Relaxed structures: Ga3Al5As8

In Ga3Al5As8, one Al atom in 20 (site 3 of 4) was replaced by Sn or Pb. All runs used one cell of 64 atoms, in which the atoms and the lattice relaxed.

Ga3Al5As8 (Cm), relaxed in r2SCAN+rVV10:
{"group": "Cm", "cell": {"a": 13.858, "b": 8.003, "c": 6.93, "beta": 109.46}, "sites": [["Al", "2a", 0.2505, 0, 0.5002], ["Al", "2a", 0.4996, 0, 0.9997], ["Al", "2a", 0.4996, 0.5, 0.9993], ["Al", "4b", 0.4998, 0.2498, 0.5], ["As", "2a", 0.1873, 0.5, 0.1253], ["As", "2a", 0.1873, 0, 0.1248], ["As", "2a", 0.4377, 0.5, 0.6249], ["As", "2a", 0.4377, 0, 0.6252], ["As", "4b", 0.1874, 0.2498, 0.6247], ["As", "4b", 0.4377, 0.2501, 0.1252], ["Ga", "2a", 0.2502, 0.5, 0.5004], ["Ga", "4b", 0.2502, 0.2503, 0.0001]]}

Sn substituting for Al (site 3 of 4) in Ga3Al5As8 (Cm), 1 in 20, relaxed in r2SCAN:
64
Lattice="-2.3173 8.0454 6.5734 -2.3173 -8.0454 6.5734 13.949 0 0.0161" pbc="T T T"
Al 6.981 0 0.014
Sn 13.939 0 0.015
As 3.499 -2.018 2.479
As 10.458 -2.01 2.485
As 6.976 0 2.474
As 3.499 2.018 2.479
As 10.458 2.01 2.485
As 0 0 2.613
Al 2.331 -4.027 3.294
Al 12.76 -2.05 3.332
Al 5.822 -2.009 3.299
Ga 2.378 0 3.322
Al 9.291 0 3.303
Al 5.822 2.009 3.299
Al 12.76 2.05 3.332
Al 2.331 4.027 3.294
As -1.086 -5.923 5.699
As -1.086 5.923 5.699
As 5.795 -6.028 5.756
As 2.349 -4.008 5.753
As 9.311 -4.018 5.756
As -1.156 -2.006 5.766
As 5.816 -2.008 5.757
As 2.347 0 5.774
As 9.316 0 5.761
As -1.156 2.006 5.766
As 5.816 2.008 5.757
As 2.349 4.008 5.753
As 9.311 4.018 5.756
As 5.795 6.028 5.756
Ga 1.228 -6.029 6.591
Ga 8.107 -5.988 6.596
Al 4.66 -4.011 6.585
Al 11.614 -3.989 6.597
Ga 1.175 -2.009 6.585
Ga 8.141 -2.007 6.575
Al 4.665 0 6.581
Al 11.629 0 6.59
Ga 1.175 2.009 6.585
Ga 8.141 2.007 6.575
Al 4.66 4.011 6.585
Al 11.614 3.989 6.597
Ga 1.228 6.029 6.591
Ga 8.107 5.988 6.596
As -2.308 -4.03 9.036
As 4.651 -4.022 9.045
As 8.145 -2.015 9.047
As -2.311 0 9.034
As 4.647 0 9.041
As 8.145 2.015 9.047
As -2.308 4.03 9.036
As 4.651 4.022 9.045
As 1.177 -2.014 9.05
As 1.177 2.014 9.05
Al 10.47 -2.014 9.825
Al 6.974 0 9.82
Al 10.47 2.014 9.825
Ga 6.974 -4.021 9.867
Al 3.498 -2.012 9.869
Ga 0.017 0 9.858
Al 3.498 2.012 9.869
Ga 6.974 4.021 9.867
As 0.033 0 12.323
As 6.852 0 12.287

Sn substituting for Al (site 3 of 4) in Ga3Al5As8 (Cm), 1 in 20, relaxed in PBEsol:
64
Lattice="-2.3142 8.0362 6.5652 -2.3142 -8.0362 6.5652 13.9379 0 0.0185" pbc="T T T"
Al 6.976 0 0.015
As 3.496 -2.014 2.476
As 10.447 -2.009 2.483
As 6.969 0 2.473
As 3.496 2.014 2.476
As 10.447 2.009 2.483
As 0.001 0 2.609
Al 2.331 -4.023 3.291
Al 5.816 -2.007 3.297
Al 12.748 -2.049 3.327
Ga 2.375 0 3.315
Al 9.283 0 3.302
Al 5.816 2.007 3.297
Al 12.748 2.049 3.327
Al 2.331 4.023 3.291
As -1.08 -5.915 5.693
As 2.346 -4.004 5.749
As 9.303 -4.012 5.749
As 2.346 4.004 5.749
As 9.303 4.012 5.749
As -1.08 5.915 5.693
As 5.795 -6.021 5.75
As -1.149 -2.003 5.758
As 5.815 -2.006 5.753
As 2.344 0 5.765
As 9.308 0 5.76
As -1.149 2.003 5.758
As 5.815 2.006 5.753
As 5.795 6.021 5.75
Ga 1.229 -6.024 6.585
Ga 8.103 -5.979 6.591
Al 4.657 -4.007 6.578
Al 11.604 -3.983 6.592
Ga 1.176 -2.006 6.577
Ga 8.136 -2.005 6.57
Al 4.662 0 6.573
Al 11.621 0 6.583
Ga 1.176 2.006 6.577
Ga 8.136 2.005 6.57
Al 4.657 4.007 6.578
Al 11.604 3.983 6.592
Ga 1.229 6.024 6.585
Ga 8.103 5.979 6.591
As -2.303 -4.024 9.026
As 4.65 -4.018 9.036
As 1.179 -2.008 9.037
As 8.138 -2.016 9.036
As -2.304 0 9.023
As 4.645 0 9.032
As 1.179 2.008 9.037
As 8.138 2.016 9.036
As -2.303 4.024 9.026
As 4.65 4.018 9.036
Al 10.461 -2.01 9.814
Ga 0.019 0 9.846
Al 6.972 0 9.81
Al 10.461 2.01 9.814
Ga 6.968 -4.017 9.856
Al 3.496 -2.01 9.857
Al 3.496 2.01 9.857
Ga 6.968 4.017 9.856
As 0.036 0 12.306
As 6.845 0 12.277
Sn 9.299 0 13.146

Pb substituting for Al (site 3 of 4) in Ga3Al5As8 (Cm), 1 in 20, relaxed in r2SCAN:
64
Lattice="-2.3288 8.0636 6.5855 -2.3288 -8.0636 6.5855 13.9524 0 -0.0072" pbc="T T T"
Pb 0.043 0 0.006
Al 6.971 0 0
As 3.488 -2.015 2.463
As 10.457 -2.015 2.469
As 6.972 0 2.463
As 3.488 2.015 2.463
As 10.457 2.015 2.469
As -0.022 0 2.752
Al 2.319 -4.025 3.286
Al 5.816 -2.014 3.286
Al 12.763 -2.049 3.346
Ga 2.351 0 3.336
Al 9.29 0 3.29
Al 5.816 2.014 3.286
Al 12.763 2.049 3.346
Al 2.319 4.025 3.286
As -1.03 -5.816 5.642
As -1.03 5.816 5.642
As 5.764 -6.03 5.758
As 2.355 -3.994 5.755
As 9.297 -4.038 5.754
As -1.178 -2.006 5.8
As 5.822 -2.006 5.751
As 2.344 0 5.79
As 9.31 0 5.758
As -1.178 2.006 5.8
As 5.822 2.006 5.751
As 2.355 3.994 5.755
As 9.297 4.038 5.754
As 5.764 6.03 5.758
Ga 1.217 -6.013 6.577
Ga 8.077 -6.018 6.583
Al -2.329 -4.003 6.583
Al 4.657 -4.001 6.588
Ga 1.155 -2.009 6.592
Ga 8.141 -2.014 6.576
Al -2.322 0 6.598
Al 4.662 0 6.586
Ga 1.155 2.009 6.592
Ga 8.141 2.014 6.576
Al -2.329 4.003 6.583
Al 4.657 4.001 6.588
Ga 1.217 6.013 6.577
Ga 8.077 6.018 6.583
As -2.323 -4.066 9.029
As 8.133 -2.014 9.049
As 4.621 0 9.036
As 8.133 2.014 9.049
As -2.323 4.066 9.029
As 4.638 -4.027 9.051
As 1.153 -2.02 9.06
As -2.336 0 9.056
As 1.153 2.02 9.06
As 4.638 4.027 9.051
Al 10.481 -2.049 9.804
Al 6.936 0 9.833
Al 10.481 2.049 9.804
Ga 6.963 -4.029 9.87
Al 3.479 -2.016 9.878
Ga -0.008 0 9.872
Al 3.479 2.016 9.878
Ga 6.963 4.029 9.87
As -0.007 0 12.341
As 6.746 0 12.27

Pb substituting for Al (site 3 of 4) in Ga3Al5As8 (Cm), 1 in 20, relaxed in PBEsol:
64
Lattice="-2.3254 8.0647 6.5822 -2.3254 -8.0647 6.5822 13.9308 0 -0.0076" pbc="T T T"
Al 6.964 0 0
As 3.485 -2.016 2.466
As 10.438 -2.016 2.466
As 6.962 0 2.463
As 3.485 2.016 2.466
As 10.438 2.016 2.466
As -0.01 0 2.721
Al 2.325 -4.031 3.289
Al 12.742 -2.052 3.335
Al 5.81 -2.015 3.288
Ga 2.362 0 3.331
Al 9.279 0 3.291
Al 5.81 2.015 3.288
Al 12.742 2.052 3.335
Al 2.325 4.031 3.289
As -1.041 -5.844 5.66
As 9.279 -4.035 5.746
As 9.279 4.035 5.746
As -1.041 5.844 5.66
As 5.759 -6.032 5.754
As 2.339 -4.003 5.755
As -1.173 -2.005 5.788
As 5.811 -2.007 5.75
As 2.33 0 5.781
As 9.289 0 5.756
As -1.173 2.005 5.788
As 5.811 2.007 5.75
As 2.339 4.003 5.755
As 5.759 6.032 5.754
Ga 1.221 -6.025 6.583
Ga 8.069 -6.009 6.583
Al 4.646 -4.004 6.583
Al 11.599 -3.999 6.576
Ga 1.156 -2.011 6.586
Ga 8.13 -2.014 6.573
Al -2.324 0 6.589
Al 4.65 0 6.577
Ga 1.156 2.011 6.586
Ga 8.13 2.014 6.573
Al 4.646 4.004 6.583
Al 11.599 3.999 6.576
Ga 1.221 6.025 6.583
Ga 8.069 6.009 6.583
As -2.316 -4.06 9.032
As 4.634 -4.029 9.046
As 8.12 -2.019 9.043
As 4.615 0 9.031
As 8.12 2.019 9.043
As 4.634 4.029 9.046
As -2.316 4.06 9.032
As 1.154 -2.018 9.051
As -2.324 0 9.051
As 1.154 2.018 9.051
Al 10.462 -2.04 9.803
Al 6.935 0 9.817
Al 10.462 2.04 9.803
Ga 6.955 -4.031 9.866
Al 3.476 -2.018 9.872
Ga 0 0 9.867
Al 3.476 2.018 9.872
Ga 6.955 4.031 9.866
As -0.006 0 12.331
As 6.721 0 12.258
Pb -4.641 0 13.161

Pb substituting for Al (site 3 of 4) in Ga3Al5As8 (Cm), 1 in 20, relaxed in r2SCAN+rVV10:
64
Lattice="-2.3219 8.0401 6.5669 -2.3219 -8.0401 6.5669 13.9079 0 -0.0083" pbc="T T T"
Pb 0.053 0 0.012
Al 6.949 0 -0.001
As 3.474 -2.008 2.454
As 10.422 -2.01 2.461
As 6.949 0 2.455
As 3.474 2.008 2.454
As 10.422 2.01 2.461
As -0.025 0 2.749
Al 2.311 -4.014 3.277
Al 5.796 -2.008 3.275
Al 12.72 -2.046 3.337
Ga 2.342 0 3.326
Al 9.26 0 3.28
Al 5.796 2.008 3.275
Al 12.72 2.046 3.337
Al 2.311 4.014 3.277
As -1.027 -5.798 5.623
As -1.027 5.798 5.623
As 5.747 -6.013 5.742
As 2.346 -3.983 5.739
As 9.265 -4.027 5.735
As 5.803 -2 5.734
As 9.279 0 5.741
As 5.803 2 5.734
As 2.346 3.983 5.739
As 9.265 4.027 5.735
As 5.747 6.013 5.742
As -1.174 -2.001 5.785
As 2.335 0 5.773
As -1.174 2.001 5.785
Ga 1.212 -5.996 6.558
Ga 8.054 -6.001 6.565
Al 4.643 -3.99 6.569
Al 11.584 -3.992 6.556
Ga 1.151 -2.003 6.573
Ga 8.115 -2.008 6.556
Al -2.313 0 6.579
Al 4.647 0 6.568
Ga 1.151 2.003 6.573
Ga 8.115 2.008 6.556
Al 4.643 3.99 6.569
Al 11.584 3.992 6.556
Ga 1.212 5.996 6.558
Ga 8.054 6.001 6.565
As -2.317 -4.055 9.003
As 4.623 -4.016 9.025
As 1.149 -2.013 9.033
As 8.105 -2.01 9.021
As -2.328 0 9.03
As 4.607 0 9.012
As 1.149 2.013 9.033
As 8.105 2.01 9.021
As 4.623 4.016 9.025
As -2.317 4.055 9.003
Ga 6.94 -4.018 9.841
Al 10.446 -2.042 9.772
Ga -0.009 0 9.844
Al 6.917 0 9.806
Al 10.446 2.042 9.772
Ga 6.94 4.018 9.841
Al 3.468 -2.01 9.85
Al 3.468 2.01 9.85
As 6.732 0 12.239
As -0.01 0 12.305
